Orthorhombic CoRu2Si6 from first principles

This crystal was built from CoNi2Si6 (Immm; itself made from NiSi2 by substitution) by replacing Ni by Ru.

How was it computed?
The geometry is from PBEsol (VASP, 450 eV cutoff) under symmetry constraints. Values from the machine-learned potential PET-OMat-S follow a separate relaxation.

Computing times, on virtual CPUs of a shared server
Method | k-points | One run
PBEsol (VASP) | 9×9×9 | 2.9 min on 2 CPUs
PET-OMat-S | n/a | under 1 s on 1 CPU
One run is the wall time to compute the 9-atom cell from scratch, at fixed geometry with those k-points, plus any analysis of its bands, orbitals and charges, which differs between methods.

A machine-learned potential finds that this structure, once disturbed, distorts and gains at least 24 meV per atom. The density of states is a broadened average over interpolated bands, and can be 20% or more from the value at the Fermi level itself. The properties listed below are for a state with no moment on Co.

Where are the atoms?
data_CoRu2Si6
_symmetry_space_group_name_H-M 'Immm'
_symmetry_Int_Tables_number 71
_cell_length_a 3.684
_cell_length_b 6.12
_cell_length_c 10.997
_cell_angle_alpha 90
_cell_angle_beta 90
_cell_angle_gamma 90
loop_
_atom_site_label
_atom_site_fract_x
_atom_site_fract_y
_atom_site_fract_z
Si1 0 0.2255 0.3327
Si2 0 0.2925 0
Co1 0 0 0.5
Ru1 0 0 0.1453

What does the calculation predict?
Property | PBEsol | PET-OMat-S
Formation energy (eV/atom) | −0.472 | −0.382
Volume per atom (Å³) | 13.78 | 14.20
Bulk modulus (GPa) | n/a | 167
Density of states within 0.4 eV of E_F (states/eV per atom) | 0.34 | n/a

It has no band gap in PBEsol.

What is known of its stability?
At 0 K, PET-OMat-S finds it unstable, with imaginary vibration in a supercell of 72 atoms (down to 144i cm⁻¹).